Relaxed structures: Tl12SeI11

A second Se atom was put on I sites at different distances from the first, in Se-doped TlI. All runs used one cell of 24 atoms, in which the atoms and the lattice relaxed.

Tl12SeI11 (Imm2), relaxed in r2SCAN+rVV10:
{"group": "Imm2", "cell": {"a": 10.379, "b": 13.34, "c": 12.889}, "sites": [["I", "2b", 0, 0.5, 0.2375], ["I", "4c", 0.2485, 0, 0.0126], ["I", "4d", 0, 0.1735, 0.2388], ["I", "4d", 0, 0.3358, 0.7366], ["I", "8e", 0.2485, 0.1671, 0.5073], ["Se", "2a", 0, 0, 0.7485], ["Tl", "2a", 0, 0, 0.5235], ["Tl", "2b", 0, 0.5, 0.9759], ["Tl", "4c", 0.2367, 0, 0.2739], ["Tl", "4d", 0, 0.1658, 0.9824], ["Tl", "4d", 0, 0.3348, 0.4692], ["Tl", "8e", 0.2267, 0.1532, 0.7646]]}

Tl12SeI11 (Imm2), relaxed in rVV10:
{"group": "Imm2", "cell": {"a": 10.519, "b": 13.475, "c": 13.066}, "sites": [["I", "2b", 0, 0.5, 0.2409], ["I", "4c", 0.2492, 0, 0.0108], ["I", "4d", 0, 0.1755, 0.2407], ["I", "4d", 0, 0.3375, 0.7391], ["I", "8e", 0.2487, 0.1671, 0.5042], ["Se", "2a", 0, 0, 0.7537], ["Tl", "2a", 0, 0, 0.5255], ["Tl", "2b", 0, 0.5, 0.9801], ["Tl", "4c", 0.2357, 0, 0.2712], ["Tl", "4d", 0, 0.1653, 0.9829], ["Tl", "4d", 0, 0.3349, 0.4735], ["Tl", "8e", 0.2287, 0.155, 0.7617]]}

Tl6SeI5 (Cm), close pair, relaxed in r2SCAN+rVV10:
{"group": "Cm", "cell": {"a": 16.189, "b": 13.617, "c": 10.343, "beta": 127.37}, "sites": [["I", "2a", 0.0246, 0.5, 0.484], ["I", "2a", 0.3087, 0.5, 0.516], ["I", "4b", 0.0288, 0.1626, 0.9921], ["I", "4b", 0.0342, 0.1674, 0.4787], ["I", "4b", 0.2991, 0.1674, 0.5213], ["I", "4b", 0.3045, 0.1626, 0.0079], ["Se", "2a", 0.0908, 0.5, 0.997], ["Se", "2a", 0.2426, 0.5, 0.003], ["Tl", "2a", 0.0707, 0, 0.7668], ["Tl", "2a", 0.2626, 0, 0.2332], ["Tl", "2a", 0.3521, 0, 0.7954], ["Tl", "2a", 0.4813, 0.5, 0.2047], ["Tl", "4b", 0.0594, 0.3265, 0.7671], ["Tl", "4b", 0.0661, 0.3388, 0.2667], ["Tl", "4b", 0.2673, 0.3388, 0.7333], ["Tl", "4b", 0.2739, 0.3265, 0.2329]]}

Tl6SeI5 (Cm), close pair, relaxed in rVV10:
{"group": "Cm", "cell": {"a": 16.312, "b": 13.781, "c": 10.388, "beta": 126.9}, "sites": [["I", "2a", 0.0258, 0.5, 0.4843], ["I", "2a", 0.3075, 0.5, 0.5156], ["I", "4b", 0.0307, 0.161, 0.9944], ["I", "4b", 0.0364, 0.1685, 0.4808], ["I", "4b", 0.2968, 0.1684, 0.5192], ["I", "4b", 0.3026, 0.161, 0.0055], ["Se", "2a", 0.0911, 0.5, 0.0009], ["Se", "2a", 0.2425, 0.5, 0.9992], ["Tl", "2a", 0.0695, 0, 0.7636], ["Tl", "2a", 0.2638, 0, 0.2363], ["Tl", "2a", 0.3511, 0, 0.7944], ["Tl", "2a", 0.4825, 0.5, 0.206], ["Tl", "4b", 0.0558, 0.326, 0.7642], ["Tl", "4b", 0.0646, 0.3405, 0.2623], ["Tl", "4b", 0.2687, 0.3405, 0.7377], ["Tl", "4b", 0.2775, 0.3259, 0.2357]]}

Tl6SeI5 (P1), middle pair, relaxed in r2SCAN+rVV10:
24
Lattice="-0.02 -0.1588 9.5443 5.9174 5.7768 4.6624 -8.1935 8.2521 -4.8813" pbc="T T T"
Tl -4.856 5.823 0.925
I -4.401 9.219 1.061
Tl -0.168 5.252 1.229
I -0.975 1.921 1.297
I 0.134 8.682 1.309
Tl 1.741 1.687 3.339
Tl 2.74 7.601 3.289
Se 2.12 4.555 3.397
I -1.497 12.342 3.429
I -2.653 5.681 3.551
Tl -6.665 9.538 3.645
Tl -2.326 9.084 3.769
Tl -0.013 4.875 5.622
Tl 4.358 4.332 5.688
I 0.4 8.264 5.727
I -0.739 1.599 5.824
Tl -3.973 12.233 5.943
Tl -5.018 6.163 5.98
Se -4.468 9.245 5.973
I -2.493 5.092 8.083
Tl -2.125 8.545 8.091
I -1.328 11.915 8.056
I 2.109 4.691 8.256
Tl 2.542 8.104 8.423

Tl6SeI5 (P1), middle pair, relaxed in rVV10:
24
Lattice="-0.0166 -0.1711 9.6432 5.9791 5.8226 4.7063 -8.2952 8.3478 -4.944" pbc="T T T"
Tl -4.941 5.903 0.95
I -4.437 9.311 1.068
Tl -0.171 5.293 1.236
I -0.979 1.929 1.269
I 0.16 8.748 1.254
Tl 2.745 7.71 3.344
Tl 1.731 1.659 3.38
Se 2.131 4.634 3.442
I -1.53 12.438 3.449
I -2.69 5.7 3.571
Tl -6.73 9.636 3.656
Tl -2.316 9.133 3.757
Tl -0.041 4.936 5.698
Tl 4.386 4.36 5.755
I 0.388 8.36 5.811
I -0.761 1.609 5.918
Tl -5.067 6.2 6.025
Se -4.494 9.319 5.98
Tl -4.03 12.359 5.993
I -1.365 12.049 8.148
I -2.536 5.181 8.191
Tl -2.161 8.659 8.156
I 2.119 4.72 8.34
Tl 2.594 8.146 8.475

Tl6SeI5 (Imm2), far pair, spin-polarized, relaxed in r2SCAN+rVV10:
{"group": "Imm2", "cell": {"a": 9.884, "b": 13.657, "c": 12.938}, "sites": [["I", "4c", 0.25, 0, 0.2263], ["I", "4d", 0, 0.178, 0.0094], ["I", "4d", 0, 0.322, 0.5094], ["I", "8e", 0.25, 0.3294, 0.2419], ["Se", "2a", 0, 0, 0.4985], ["Se", "2b", 0, 0.5, 0.9984], ["Tl", "2a", 0, 0, 0.7463], ["Tl", "2b", 0, 0.5, 0.2462], ["Tl", "4c", 0.2499, 0, 0.971], ["Tl", "4d", 0, 0.1608, 0.2791], ["Tl", "4d", 0, 0.3392, 0.779], ["Tl", "8e", 0.25, 0.1354, 0.4987]]}

Tl6SeI5 (Imm2), far pair, spin-polarized, relaxed in rVV10:
{"group": "Imm2", "cell": {"a": 10.234, "b": 13.526, "c": 13.097}, "sites": [["I", "4c", 0.25, 0, 0.2316], ["I", "4d", 0, 0.1759, 0.0107], ["I", "4d", 0, 0.324, 0.5108], ["I", "8e", 0.25, 0.3305, 0.249], ["Se", "2a", 0, 0, 0.4927], ["Se", "2b", 0, 0.5, 0.9927], ["Tl", "2a", 0, 0, 0.733], ["Tl", "2b", 0, 0.5, 0.233], ["Tl", "4c", 0.25, 0, 0.9738], ["Tl", "4d", 0, 0.161, 0.2769], ["Tl", "4d", 0, 0.339, 0.777], ["Tl", "8e", 0.25, 0.1412, 0.4978]]}
